Relaxed structures: BiAsSe

In BiAsSe, a fraction x of the Bi atoms was replaced by Sb. Every composition used one cell of 12 atoms with 4 of these sites, and the atoms and the lattice relaxed.

BiAsSe (C2/m), relaxed in r2SCAN+D3(BJ) (VASP):
{"group": "C2/m", "cell": {"a": 5.797, "b": 5.663, "c": 10.092, "beta": 90.34}, "sites": [["As", "4i", 0.2097, 0, 0.9849], ["Bi", "4i", 0.2104, 0, 0.7077], ["Se", "4i", 0.2426, 0.5, 0.6485]]}

BiAsSe (C2/m), relaxed in rev-vdW-DF2 (VASP):
{"group": "C2/m", "cell": {"a": 5.806, "b": 5.705, "c": 10.09, "beta": 90.48}, "sites": [["As", "4i", 0.2144, 0, 0.0143], ["Bi", "4i", 0.2161, 0, 0.2941], ["Se", "4i", 0.2383, 0.5, 0.3538]]}

Bi3SbAs4Se4 (Cm), unstable to distortion according to a learned potential, relaxed in rev-vdW-DF2 (VASP):
{"group": "Cm", "cell": {"a": 20.884, "b": 5.682, "c": 5.797, "beta": 105.89}, "sites": [["As", "2a", 0.0062, 0.5, 0.2819], ["As", "2a", 0.0066, 0, 0.7813], ["As", "2a", 0.4894, 0.5, 0.1921], ["As", "2a", 0.4936, 0, 0.6989], ["Bi", "2a", 0.1467, 0.5, 0.4329], ["Bi", "2a", 0.147, 0, 0.9346], ["Bi", "2a", 0.3537, 0, 0.5684], ["Sb", "2a", 0.3523, 0.5, 0.0612], ["Se", "2a", 0.1768, 0, 0.4486], ["Se", "2a", 0.1775, 0.5, 0.9496], ["Se", "2a", 0.3242, 0.5, 0.5823], ["Se", "2a", 0.3261, 0, 0.0682]]}

BiSbAs2Se2 (C2/m), unstable to distortion according to a learned potential, relaxed in rev-vdW-DF2 (VASP):
{"group": "C2/m", "cell": {"a": 20.8, "b": 5.659, "c": 5.797, "beta": 105.8}, "sites": [["As", "4i", 0.2402, 0.5, 0.5289], ["As", "4i", 0.2441, 0, 0.028], ["Bi", "4i", 0.1038, 0, 0.8933], ["Sb", "4i", 0.1026, 0.5, 0.3973], ["Se", "4i", 0.0738, 0.5, 0.8216], ["Se", "4i", 0.0763, 0, 0.3406]]}

BiSb3As4Se4 (Cm), unstable to distortion according to a learned potential, relaxed in rev-vdW-DF2 (VASP):
{"group": "Cm", "cell": {"a": 20.717, "b": 5.638, "c": 5.769, "beta": 105.86}, "sites": [["As", "2a", 0.0046, 0, 0.224], ["As", "2a", 0.0093, 0.5, 0.7254], ["As", "2a", 0.4903, 0, 0.2781], ["As", "2a", 0.4907, 0.5, 0.7802], ["Bi", "2a", 0.1456, 0, 0.3561], ["Sb", "2a", 0.1475, 0.5, 0.8518], ["Sb", "2a", 0.3531, 0, 0.1479], ["Sb", "2a", 0.3533, 0.5, 0.6472], ["Se", "2a", 0.1743, 0, 0.9073], ["Se", "2a", 0.1766, 0.5, 0.4247], ["Se", "2a", 0.327, 0.5, 0.078], ["Se", "2a", 0.3277, 0, 0.5794]]}

SbAsSe (C2/m), relaxed in r2SCAN+D3(BJ) (VASP):
{"group": "C2/m", "cell": {"a": 5.732, "b": 5.574, "c": 9.943, "beta": 90.1}, "sites": [["As", "4i", 0.2112, 0, 0.0186], ["Sb", "4i", 0.2032, 0, 0.2905], ["Se", "4i", 0.2473, 0, 0.6587]]}

SbAsSe (C2/m), relaxed in rev-vdW-DF2 (VASP):
{"group": "C2/m", "cell": {"a": 5.745, "b": 5.616, "c": 9.913, "beta": 90.13}, "sites": [["As", "4i", 0.2153, 0, 0.0177], ["Sb", "4i", 0.206, 0, 0.2936], ["Se", "4i", 0.2465, 0.5, 0.3452]]}
